Crystal record: LiMnMo2O8 (C2/c)

The starting structure is that of LiCrW2O8 (C2/c), with Cr replaced by Mn, and W replaced by Mo.

VASP relaxed the atoms and the lattice in PBE+U, with PBE PAW potentials (Li_sv, O, Mn_pv, Mo_pv), a 520 eV cutoff, Gaussian smearing of 0.05 eV, U = 3.9 eV on Mn d, U = 4.38 eV on Mo d and 3×3×5 k-points along the computed cell's own vectors. r2SCAN was run once at that geometry, with no U, from the same starting spins. The spins are collinear and spin–orbit coupling is left out, so no moment has an orbital part. An atom's moment is the part within a sphere round it, so the atoms' moments needn't add up to the cell's. In a test, such moments on V to Ni lay typically 0.2 to 0.4 μB from measured ordered moments. In a test, a search of spin orders like the one below ended with antiparallel spins for three in four known antiferromagnets, and with parallel ones for seven in eight ferromagnets.

Computing times, on virtual CPUs of a shared Intel Xeon server
Method | k-points | Work | Runs | Total CPU time
PBE+U (VASP) | 3×3×5 | 1 cell of 24 atoms, relaxed | 3 | 60 min
r2SCAN (VASP) | 3×3×5 | 1 cell of 24 atoms, fixed geometry | 1 | 53 min
A total includes any relaxation, mostly from another method's geometry, and further runs for band edges, spin states, other properties or references, whose cells and meshes can differ.

A machine-learned potential finds that the relaxed structure, once disturbed, distorts and gains about 7 meV per atom or more. The PBE+U formation energy is against the pure elements, each relaxed by the same method but with no U on Mn or Mo. It includes the fitted corrections of Wang et al. (2021) that the Materials Project uses: −0.687 eV for each O, −1.668 eV for each Mn and −3.202 eV for each Mo. In a test on known compounds, such values lay typically 0.05 eV per atom from measured enthalpies, and over 0.18 in one case of ten. It doesn't show whether the crystal is stable against other compounds.

The crystal is monoclinic (C2/c). Its 24-atom cell in POSCAR format:
LiMnMo2O8
1.0
4.7027 -5.8791 -0.0574
4.7027 5.8791 -0.0574
-0.142 0 4.9037
Li O Mn Mo
2 16 2 4
Direct
0.8582 0.1418 0.75
0.1418 0.8582 0.25
0.4213 0.3007 0.4337
0.6993 0.5787 0.0663
0.5787 0.6993 0.5663
0.3007 0.4213 0.9337
0.5578 0.2029 0.926
0.7971 0.4422 0.574
0.4422 0.7971 0.074
0.2029 0.5578 0.426
0.9022 0.8078 0.4509
0.1922 0.0978 0.0491
0.0978 0.1922 0.5491
0.8078 0.9022 0.9509
0.0645 0.6859 0.8971
0.3141 0.9355 0.6029
0.9355 0.3141 0.1029
0.6859 0.0645 0.3971
0.6663 0.3337 0.25
0.3337 0.6663 0.75
0.3373 0.158 0.7439
0.842 0.6627 0.7561
0.6627 0.842 0.2561
0.158 0.3373 0.2439

Spin moments in μB, in the same order of atoms:
PBE+U: 0.00 0.00 −0.01 −0.01 −0.01 −0.01 −0.05 −0.05 −0.05 −0.05 −0.01 −0.01 −0.01 −0.01 −0.01 −0.01 −0.01 −0.01 3.87 3.87 0.10 0.10 0.10 0.10
r2SCAN: 0.00 0.00 0.01 0.01 0.01 0.01 −0.03 −0.03 −0.03 −0.03 0.00 0.00 0.00 0.00 0.01 0.01 0.01 0.01 3.70 3.70 0.10 0.10 0.10 0.10

Property | Method and value
Net spin moment of the 24-atom cell | PBE+U gives 8.00 μB, r2SCAN gives 7.99 μB
Formation energy | PBE+U gives −2.089 eV/atom
Volume | PBE+U gives 11.29 Å³ per atom

In PBE+U the state given has parallel spins, and a gap at the computed k-points. Its spins started with sizes of 5 μB on Mn and 1 μB on Mo. The crystal was first relaxed from a start with parallel spins, and one other pattern of signs was then tried at that geometry. The first state is the one given. The other had antiparallel spins that cancel, and lay 5 meV per atom of Mn above it. So small a difference leaves the true order open. The relaxation kept the symmetry of the atoms and their starting spins. Any distortions of under 0.02 Å were then averaged out.